Relaxed structures: Cu3PS4

In Cu3PS4, one S atom in 16 (site 2 of 3) was replaced by Si, I or Bi. All runs used one cell of 32 atoms, in which the atoms and the lattice relaxed.

Si substituting for S (site 2 of 3) in Cu3PS4 (Pmn21), 1 in 16, relaxed in r2SCAN:
32
Lattice="0 6.3539 6.0955 0 -6.3674 6.1095 7.1026 0.0068 -6.1025" pbc="T T T"
S 3.733 0.874 -0.763
S 5.246 -2.177 -0.699
Cu 5.201 -4.361 0.017
P 3.596 -1.102 0.004
Cu 5.368 2.197 0.156
S 3.547 -1.128 2.084
S 3.556 5.233 2.077
S 0 -0.84 2.236
S 5.401 -4.251 2.284
S 1.702 2.11 2.277
S 5.398 2.121 2.426
P 0 1.105 3.039
Cu 3.582 -5.413 3.065
Cu 1.71 -2.051 3.134
Cu 5.329 -2.113 3.102
Cu 3.521 0.948 3.058
Cu 1.774 4.247 3.095
Cu 5.393 4.31 3.126
S 0 -5.221 5.162
S 3.369 0.868 5.34
Si 0 1.058 5.305
S 1.856 -2.184 5.404
S 5.227 -2.072 5.368
S 1.876 4.289 5.361
Cu 1.902 -4.368 6.119
P 3.506 -1.109 6.106
Cu 0 -1.027 6.094
Cu 0 5.431 6.085
Cu 1.735 2.19 6.259
S 0 -0.88 8.449
S 1.705 2.114 8.529
P 0 1.068 9.168

Si substituting for S (site 2 of 3) in Cu3PS4 (Pmn21), 1 in 16, relaxed in PBEsol:
32
Lattice="0 6.3085 6.0515 0 -6.3158 6.0591 7.0381 0.0036 -6.0553" pbc="T T T"
S 3.687 0.881 -0.783
S 5.222 -2.156 -0.701
Cu 5.153 -4.317 0.003
P 3.55 -1.093 0.001
Cu 5.258 2.169 0.175
S 3.514 -1.119 2.092
S 3.524 5.193 2.088
S 5.336 -4.205 2.249
S 0 -0.847 2.214
S 1.702 2.107 2.245
S 5.329 2.124 2.41
Cu 3.553 -5.37 3.022
Cu 3.485 0.942 3.018
P 0 1.1 3.025
Cu 5.282 -2.102 3.08
Cu 1.697 -2.027 3.11
Cu 1.756 4.21 3.076
Cu 5.341 4.285 3.106
S 0 -5.183 5.142
S 5.209 -2.088 5.322
S 3.351 0.878 5.272
Si 0 1.082 5.295
S 1.829 4.225 5.319
S 1.817 -2.16 5.354
Cu 0 5.384 6.035
Cu 1.885 -4.32 6.059
P 3.488 -1.097 6.056
Cu 0 -1.021 6.076
Cu 1.781 2.166 6.23
S 0 -0.895 8.374
S 1.709 2.12 8.465
P 0 1.062 9.095

I substituting for S (site 2 of 3) in Cu3PS4 (Pmn21), 1 in 16, spin-polarized, relaxed in r2SCAN:
32
Lattice="0 6.3591 6.2374 0 -6.2816 6.1565 7.2583 -0.0388 -6.1969" pbc="T T T"
S 5.382 -2.05 -0.766
S 3.63 0.857 -0.789
Cu 5.403 -4.229 -0.076
P 3.655 -1.076 -0.024
Cu 5.061 2.179 0.373
S 3.644 -1.118 2.076
S 0 -0.92 2.108
S 3.614 5.203 2.116
S 5.524 -4.218 2.189
S 1.734 2.102 2.229
S 5.491 2.14 2.574
P 0 1.039 2.823
Cu 3.709 -5.374 3.05
Cu 5.415 -2.124 3.146
Cu 1.769 -1.947 3.139
Cu 3.549 0.946 3.09
Cu 1.844 4.196 3.186
Cu 5.489 4.373 3.179
S 0 -5.188 5.193
S 5.261 -2.089 5.443
S 1.877 -2.012 5.431
S 3.628 0.896 5.408
S 1.998 4.231 5.484
I 0 1.32 5.614
Cu 1.855 -4.191 6.121
Cu 0 5.303 6.077
P 3.603 -1.037 6.173
Cu 0 -1.136 6.419
Cu 2.197 2.218 6.57
S 0 -0.845 8.689
S 1.768 2.178 8.771
P 0 1.15 9.345

I substituting for S (site 2 of 3) in Cu3PS4 (Pmn21), 1 in 16, spin-polarized, relaxed in PBEsol:
32
Lattice="0 6.3136 6.1745 0 -6.2352 6.093 7.1901 -0.0392 -6.1338" pbc="T T T"
S 5.351 -2.047 -0.767
S 3.597 0.867 -0.798
Cu 5.347 -4.2 -0.078
P 3.62 -1.068 -0.022
Cu 4.995 2.168 0.375
S 3.613 -1.11 2.087
S 0 -0.934 2.077
S 3.577 5.164 2.128
S 5.451 -4.175 2.163
S 1.739 2.099 2.204
S 1.779 -4.133 2.511
S 5.411 2.141 2.552
P 0 1.027 2.824
Cu 3.677 -5.335 3.009
Cu 3.513 0.94 3.05
Cu 5.371 -2.114 3.117
Cu 1.75 -1.926 3.104
Cu 5.44 4.349 3.145
Cu 1.82 4.16 3.157
S 0 -5.152 5.159
S 3.593 0.906 5.336
S 5.235 -2.088 5.384
S 1.839 -2.008 5.367
S 1.955 4.187 5.424
I 0 1.323 5.573
Cu 0 5.257 6.001
Cu 1.843 -4.161 6.056
P 3.57 -1.028 6.112
Cu 0 -1.116 6.34
Cu 2.195 2.207 6.508
S 0 -0.866 8.586
P 0 1.14 9.237

Bi substituting for S (site 2 of 3) in Cu3PS4 (Pmn21), 1 in 16, relaxed in r2SCAN:
32
Lattice="0 6.3917 6.1548 0 -6.3536 6.115 7.2324 -0.0191 -6.1349" pbc="T T T"
S 3.644 0.828 -0.822
S 5.35 -2.123 -0.736
Cu 5.345 -4.315 -0.05
P 3.646 -1.106 -0.02
Cu 4.986 2.2 0.3
S 3.631 -1.131 2.076
S 3.602 5.242 2.096
S 5.508 -4.25 2.212
S 0 -0.853 2.202
S 1.725 2.123 2.232
S 5.497 2.153 2.496
Cu 3.663 -5.404 2.983
Cu 3.57 0.969 3.003
P 0 1.114 2.953
Cu 5.402 -2.141 3.13
Cu 1.757 -1.991 3.12
Cu 1.83 4.231 3.15
Cu 5.475 4.381 3.14
S 0 -5.248 5.169
S 3.589 0.847 5.313
S 1.883 -2.104 5.398
S 5.279 -2.126 5.421
S 1.953 4.246 5.441
Bi 0 1.342 5.496
Cu 1.887 -4.296 6.085
P 3.586 -1.087 6.115
Cu 0 5.383 6.092
Cu 0 -1.109 6.257
Cu 2.246 2.219 6.435
S 0 -0.881 8.57
S 1.735 2.172 8.631
P 0 1.098 9.234

Bi substituting for S (site 2 of 3) in Cu3PS4 (Pmn21), 1 in 16, relaxed in PBEsol:
32
Lattice="0 6.3472 6.1105 0 -6.298 6.0593 7.1554 -0.0246 -6.0849" pbc="T T T"
S 3.607 0.833 -0.846
S 5.322 -2.105 -0.738
Cu 5.277 -4.275 -0.067
P 3.6 -1.1 -0.023
Cu 4.881 2.178 0.332
S 3.598 -1.125 2.085
S 3.557 5.198 2.111
S 5.433 -4.203 2.175
S 0 -0.863 2.172
S 1.723 2.119 2.2
S 5.418 2.162 2.489
Cu 3.625 -5.359 2.928
P 0 1.104 2.932
Cu 3.531 0.963 2.954
Cu 5.351 -2.134 3.111
Cu 1.742 -1.959 3.097
Cu 1.804 4.189 3.136
Cu 5.413 4.363 3.122
S 0 -5.211 5.147
S 3.549 0.858 5.239
S 1.834 -2.08 5.347
S 5.254 -2.142 5.374
S 1.901 4.181 5.4
Bi 0 1.388 5.469
Cu 1.878 -4.25 6.018
Cu 0 5.33 6.037
P 3.555 -1.075 6.062
Cu 0 -1.075 6.216
Cu 2.275 2.202 6.417
S 0 -0.895 8.488
S 1.738 2.187 8.574
P 0 1.089 9.158
